Computed properties of Re2SSeTe2 (R3m)

Re2SSeTe2 was derived from Mo2SSeTe2 (R3m; itself made from MoSe2 by substitution) by replacing Mo by Re.

Our DFT code relaxed the cell in r2SCAN+D3(BJ), with our DFT code's soft PAW datasets, plane waves to 500 eV, Gaussian smearing of 0.1 eV. A copy was also relaxed with rVV10 (our DFT code).

Computing times, on virtual CPUs of a shared AMD EPYC server
Method | k-points | One run
r2SCAN+D3(BJ) (our DFT code) | 12×12×12 | 4 min on 1 CPU
r2SCAN+D3(BJ) (VASP) | 12×12×12 | not given
rVV10 (our DFT code) | 12×12×12 | 2.5 min on 1 CPU
r2SCAN (our DFT code) | 12×12×12 | 2.5 min on 1 CPU
HSE06+D3(BJ) (our DFT code) | 7×7×7 | 69 s on 6 CPUs
HSE03+SOC (our DFT code) | 7×7×7 | 3.6 min on 16 CPUs
One run is the wall time to compute the 6-atom cell from scratch, at fixed geometry with those k-points, plus any analysis of its bands, orbitals and charges, which differs between methods.

A machine-learned potential finds that this structure, once disturbed, distorts and gains at least 68 meV per atom. The formation energy's elemental references include the S8 molecule. The density of states is a broadened average over interpolated bands, and can be 20% or more from the value at the Fermi level itself.

Method | Formation energy (eV/atom) | Volume per atom (Å³) | Density of states at E_F (states/eV per atom)
r2SCAN+D3(BJ) | −0.011 | 21.43 | 0.81
rVV10 | 0.073 | 22.45 | 0.93

It has no band gap in r2SCAN+D3(BJ), and the states at the Fermi level are mainly Re d.

{"space_group": "R3m (No. 160, hexagonal axes)", "abc_angstrom": [3.331, 3.331, 40.149], "angles": [90, 90, 120], "sites": [["S", "3a", 0, 0, 0.7075], ["Se", "3a", 0, 0, 0.2074], ["Re", "3a", 0, 0, 0.34], ["Re", "3a", 0, 0, 0.8349], ["Te", "3a", 0, 0, 0.1199], ["Te", "3a", 0, 0, 0.624]]}